Relaxed structures: Sc5Al3N8

One point defect at a time was put into Sc5Al3N8: Al vacancy (site 2 of 2); Al-on-Sc antisite (site 1 of 4); O interstitial. The perfect cell has 32 atoms. Its lattice was held, and the atoms relaxed.

Sc5Al3N8 (P4mm), relaxed in r2SCAN:
{"group": "P4mm", "cell": {"a": 4.392, "c": 8.592}, "sites": [["Al", "1b", 0.5, 0.5, 0.2574], ["Al", "2c", 0, 0.5, 0.4953], ["N", "1a", 0, 0, 0.0011], ["N", "1a", 0, 0, 0.4998], ["N", "1b", 0.5, 0.5, 0.0147], ["N", "1b", 0.5, 0.5, 0.4859], ["N", "2c", 0, 0.5, 0.2641], ["N", "2c", 0, 0.5, 0.7357], ["Sc", "1a", 0, 0, 0.26], ["Sc", "1a", 0, 0, 0.7425], ["Sc", "1b", 0.5, 0.5, 0.7356], ["Sc", "2c", 0, 0.5, 0.0064]]}

Sc5Al3N8 (P4mm), relaxed in r2SCAN+D3(BJ):
{"group": "P4mm", "cell": {"a": 4.374, "c": 8.564}, "sites": [["Al", "1a", 0, 0, 0.2572], ["Al", "2c", 0, 0.5, 0.4955], ["N", "1a", 0, 0, 0.0143], ["N", "1a", 0, 0, 0.4861], ["N", "1b", 0.5, 0.5, 0.001], ["N", "1b", 0.5, 0.5, 0.4998], ["N", "2c", 0, 0.5, 0.2638], ["N", "2c", 0, 0.5, 0.7361], ["Sc", "1a", 0, 0, 0.7361], ["Sc", "1b", 0.5, 0.5, 0.2598], ["Sc", "1b", 0.5, 0.5, 0.7427], ["Sc", "2c", 0, 0.5, 0.0061]]}

A neutral Al vacancy (site 2 of 2) in Sc5Al3N8 (P4mm), 32-atom cell, spin-polarized, relaxed in r2SCAN:
{"group": "I4mm", "cell": {"a": 6.211, "c": 17.184}, "sites": [["Al", "2a", 0, 0, 0.6319], ["Al", "8c", 0.2477, 0.2477, 0.2469], ["N", "2a", 0, 0, 0.2464], ["N", "2a", 0, 0, 0.5009], ["N", "2a", 0, 0, 0.7456], ["N", "2a", 0, 0, 0.9926], ["N", "4b", 0, 0.5, 0.0018], ["N", "4b", 0, 0.5, 0.2499], ["N", "8c", 0.2316, 0.2316, 0.6327], ["N", "8c", 0.2481, 0.2481, 0.3664], ["Sc", "2a", 0, 0, 0.3751], ["Sc", "2a", 0, 0, 0.8679], ["Sc", "4b", 0, 0.5, 0.1304], ["Sc", "4b", 0, 0.5, 0.3713], ["Sc", "8c", 0.2459, 0.2459, 0.0052]]}

A neutral Al vacancy (site 2 of 2) in Sc5Al3N8 (P4mm), 32-atom cell, spin-polarized, relaxed in PBEsol (doubtful):
{"group": "I4mm", "cell": {"a": 6.179, "c": 17.133}, "sites": [["Al", "2a", 0, 0, 0.6312], ["Al", "8c", 0.2425, 0.2425, 0.2463], ["N", "2a", 0, 0, 0.2483], ["N", "2a", 0, 0, 0.501], ["N", "2a", 0, 0, 0.7457], ["N", "2a", 0, 0, 0.9929], ["N", "4b", 0, 0.5, 0.002], ["N", "4b", 0, 0.5, 0.2499], ["N", "8c", 0.2315, 0.2315, 0.6317], ["N", "8c", 0.2486, 0.2486, 0.3678], ["Sc", "2a", 0, 0, 0.3744], ["Sc", "2a", 0, 0, 0.8675], ["Sc", "4b", 0, 0.5, 0.1298], ["Sc", "4b", 0, 0.5, 0.372], ["Sc", "8c", 0.2463, 0.2463, 0.0051]]}

A neutral Al vacancy (site 2 of 2) in Sc5Al3N8 (P4mm), 32-atom cell, spin-polarized, relaxed in r2SCAN+D3(BJ):
{"group": "I4mm", "cell": {"a": 6.186, "c": 17.127}, "sites": [["Al", "2a", 0, 0, 0.6315], ["Al", "8c", 0.2475, 0.2475, 0.2469], ["N", "2a", 0, 0, 0.2463], ["N", "2a", 0, 0, 0.5011], ["N", "2a", 0, 0, 0.7455], ["N", "2a", 0, 0, 0.9928], ["N", "4b", 0, 0.5, 0.0018], ["N", "4b", 0, 0.5, 0.2499], ["N", "8c", 0.2321, 0.2321, 0.6326], ["N", "8c", 0.2481, 0.2481, 0.3666], ["Sc", "2a", 0, 0, 0.3751], ["Sc", "2a", 0, 0, 0.868], ["Sc", "4b", 0, 0.5, 0.1302], ["Sc", "4b", 0, 0.5, 0.3715], ["Sc", "8c", 0.2458, 0.2458, 0.0051]]}

A neutral Al-on-Sc antisite (site 1 of 4) in Sc5Al3N8 (P4mm), 32-atom cell, relaxed in r2SCAN:
32
Lattice="-4.3921 4.3921 0 -4.3921 -4.3921 0 4.3921 0 8.5918" pbc="T T T"
N -4.392 -4.333 0.014
N -4.392 -0.059 0.014
Sc -4.392 2.196 0.049
N -6.513 -2.196 0.128
Al -4.392 -2.196 0.146
N -2.271 -2.196 0.128
Sc -6.588 0 0.053
Sc -2.196 0 0.053
N -4.392 -2.196 2.188
Al -2.214 -2.196 2.202
Sc -4.392 -0.009 2.221
Sc 0 0.009 2.221
Al -2.178 2.196 2.202
N -6.588 0 2.264
N -2.196 0 2.264
N -4.392 2.196 2.253
N -2.206 -2.196 4.17
Al -4.392 2.196 4.246
N -2.186 2.196 4.17
Al -4.392 -2.196 4.256
Al -6.588 0 4.254
N -4.392 -0.029 4.289
Al -2.196 0 4.254
N 0 0.029 4.289
Sc -2.181 -2.196 6.338
N 0 -2.196 6.3
N -2.196 0 6.328
N 2.196 0 6.328
Sc -2.212 2.196 6.338
Sc -4.392 0.015 6.39
Sc 0 -0.015 6.39
N 0 2.196 6.358

A neutral Al-on-Sc antisite (site 1 of 4) in Sc5Al3N8 (P4mm), 32-atom cell, relaxed in PBEsol:
32
Lattice="-4.3693 4.3693 0 -4.3693 -4.3693 0 4.3693 0 8.5666" pbc="T T T"
N -4.369 -4.321 0.013
Sc -6.554 0 0.048
N -4.369 -0.048 0.013
Sc -2.185 0 0.048
Sc -4.369 2.185 0.048
N -6.485 -2.185 0.109
Al -4.369 -2.185 0.095
N -2.254 -2.185 0.109
N -4.369 -2.185 2.178
Al -2.2 -2.185 2.184
N -6.554 0 2.247
Sc -4.369 -0.012 2.208
N -2.185 0 2.247
Sc 0 0.012 2.208
N -4.369 2.185 2.236
Al -2.169 2.185 2.184
Al -4.369 -2.185 4.249
N -2.191 -2.185 4.165
Al -6.554 0 4.247
Al -2.185 0 4.247
Al -4.369 2.185 4.237
N -2.178 2.185 4.165
N -4.369 -0.016 4.281
N 0 0.016 4.281
Sc -2.172 -2.185 6.333
N 0 -2.185 6.332
N -2.185 0 6.324
N 2.185 0 6.324
Sc -2.197 2.185 6.333
N 0 2.185 6.344
Sc -4.369 0.012 6.381
Sc 0 -0.012 6.381

A neutral Al-on-Sc antisite (site 1 of 4) in Sc5Al3N8 (P4mm), 32-atom cell, relaxed in r2SCAN+D3(BJ):
32
Lattice="-4.3739 4.3739 0 -4.3739 -4.3739 0 4.3739 0 8.5637" pbc="T T T"
N -4.374 -4.316 0.013
N -4.374 -0.058 0.013
Sc -4.374 2.187 0.048
N -6.487 -2.187 0.123
Al -4.374 -2.187 0.128
N -2.261 -2.187 0.123
Sc -6.561 0 0.051
Sc -2.187 0 0.051
N -4.374 -2.187 2.18
Al -2.205 -2.187 2.192
Sc -4.374 -0.009 2.211
Sc 0 0.009 2.211
N -4.374 2.187 2.242
Al -2.169 2.187 2.192
N -6.561 0 2.255
N -2.187 0 2.255
Al -4.374 -2.187 4.243
N -2.196 -2.187 4.159
Al -6.561 0 4.242
Al -2.187 0 4.242
Al -4.374 2.187 4.234
N -2.178 2.187 4.159
N -4.374 -0.023 4.276
N 0 0.023 4.276
Sc -2.172 -2.187 6.323
N 0 -2.187 6.298
N -2.187 0 6.31
N 2.187 0 6.31
Sc -2.201 2.187 6.323
N 0 2.187 6.337
Sc -4.374 0.015 6.372
Sc 0 -0.015 6.372

A neutral O interstitial in Sc5Al3N8 (P4mm), 32-atom cell, relaxed in r2SCAN:
33
Lattice="-4.3921 4.3921 0 -4.3921 -4.3921 0 4.3921 0 8.5918" pbc="T T T"
Sc -6.608 -0.034 0.044
N -4.388 -0.012 0.038
Sc -4.404 -2.2 0.063
Sc -2.215 0.008 0.086
N -0.014 -0.023 0.053
Sc -4.401 2.191 0.084
N -2.216 2.189 0.093
N -2.216 -2.215 0.169
Al -2.207 -2.42 2.149
N -4.472 -2.221 2.233
N -6.588 -0.101 2.231
Al -2.096 2.203 2.175
Sc -4.387 -0.01 2.251
Sc -0.061 -0.021 2.254
N -2.234 0.16 2.309
N -4.566 2.184 2.342
N -2.531 -2.541 4.086
N -2.215 2.216 4.216
Al 0.159 -1.936 4.293
N -4.36 -0.148 4.328
N 0.224 0.037 4.321
Al -2.383 0.229 4.28
Al -0.044 2.168 4.272
Al -2.173 4.326 4.286
O -1.642 -1.47 4.471
Sc -2.204 -2.199 6.352
N 0.031 -2.187 6.363
Sc -4.404 0.01 6.421
Sc -0.004 0.025 6.414
N 2.222 0.006 6.412
N -2.214 0.082 6.415
N -0.011 2.194 6.398
Sc -2.191 2.208 6.457

A neutral O interstitial in Sc5Al3N8 (P4mm), 32-atom cell, relaxed in PBEsol:
33
Lattice="-4.3693 4.3693 0 -4.3693 -4.3693 0 4.3693 0 8.5666" pbc="T T T"
N -4.368 -0.008 0.041
Sc -4.391 -2.186 0.058
N -2.201 -2.195 0.144
Sc -6.574 -0.015 0.056
Sc -2.205 0.007 0.077
N -0.009 -0.018 0.052
Sc -4.378 2.184 0.077
N -2.208 2.168 0.084
Al -2.211 -2.25 2.132
N -4.477 -2.203 2.225
N -6.561 -0.102 2.22
Sc -4.388 -0.004 2.24
Sc -0.028 -0.009 2.245
Al -2.133 2.21 2.151
N -2.216 0.01 2.294
N -4.469 2.174 2.307
N -2.536 -2.529 4.064
N -2.182 2.194 4.197
N -4.335 -0.04 4.318
N 0.172 0.034 4.313
Al -2.301 0.206 4.277
Al -0.071 2.155 4.266
Al -4.195 2.342 4.282
Al -2.18 4.311 4.268
O -1.612 -1.517 4.482
Sc -2.201 -2.196 6.358
N 0.041 -2.172 6.383
Sc -4.376 0.011 6.411
Sc -0.01 0.009 6.4
N 2.207 0.011 6.39
N -2.195 0.077 6.402
Sc -2.181 2.195 6.45
N -0.011 2.197 6.376

A neutral O interstitial in Sc5Al3N8 (P4mm), 32-atom cell, relaxed in r2SCAN+D3(BJ):
33
Lattice="-4.3739 4.3739 0 -4.3739 -4.3739 0 4.3739 0 8.5637" pbc="T T T"
Sc -6.58 -0.031 0.046
N -4.372 -0.01 0.038
Sc -4.388 -2.191 0.061
Sc -2.206 0.007 0.084
N -0.014 -0.021 0.052
Sc -4.383 2.182 0.082
N -2.208 2.178 0.092
N -2.206 -2.204 0.165
Al -2.202 -2.385 2.142
N -4.456 -2.211 2.226
N -6.562 -0.098 2.223
Sc -4.373 -0.01 2.242
Sc -0.055 -0.02 2.247
Al -2.1 2.195 2.165
N -2.223 0.135 2.3
N -4.532 2.174 2.329
N -2.525 -2.532 4.075
N -2.2 2.205 4.201
Al 0.163 -1.948 4.28
N -4.344 -0.126 4.314
N 0.214 0.038 4.307
Al -2.36 0.224 4.269
Al -0.052 2.158 4.26
Al -2.163 4.309 4.272
O -1.627 -1.47 4.457
Sc -2.196 -2.19 6.333
N 0.032 -2.179 6.348
Sc -4.384 0.011 6.402
Sc -0.005 0.022 6.393
N 2.212 0.006 6.39
N -2.204 0.079 6.393
Sc -2.182 2.2 6.439
N -0.011 2.188 6.375
